Relaxed structures: Sn3STe2

In Sn3STe2, every Sn atom was replaced by Cd or Pb. Each began in the structure of Sn3STe2, and the atoms and the lattice relaxed within its symmetry.

Sn3STe2 (I4/mmm), unstable to distortion according to a learned potential, relaxed in AM05 (VASP):
{"group": "I4/mmm", "cell": {"a": 4.348, "c": 18.308}, "sites": [["S", "2b", 0, 0, 0.5], ["Sn", "2a", 0, 0, 0], ["Sn", "4e", 0, 0, 0.3456], ["Te", "4e", 0, 0, 0.1699]]}

Pb3STe2 (I4/mmm), unstable to distortion according to a learned potential, relaxed in AM05 (VASP):
{"group": "I4/mmm", "cell": {"a": 4.463, "c": 18.8}, "sites": [["Pb", "2a", 0, 0, 0], ["Pb", "4e", 0, 0, 0.3447], ["S", "2b", 0, 0, 0.5], ["Te", "4e", 0, 0, 0.1696]]}

Pb3STe2 (I4/mmm), held on the lattice of Sn3STe2, relaxed in r2SCAN (VASP):
{"group": "I4/mmm", "cell": {"a": 4.396, "c": 18.534}, "sites": [["Pb", "2a", 0, 0, 0], ["Pb", "4e", 0, 0, 0.3442], ["S", "2b", 0, 0, 0.5], ["Te", "4e", 0, 0, 0.1701]]}

Pb3STe2 (I4/mmm), held on the lattice of Sn3STe2, relaxed in PBE (GPAW):
{"group": "I4/mmm", "cell": {"a": 4.409, "c": 18.613}, "sites": [["Pb", "2a", 0, 0, 0], ["Pb", "4e", 0, 0, 0.3443], ["S", "2b", 0, 0, 0.5], ["Te", "4e", 0, 0, 0.1705]]}
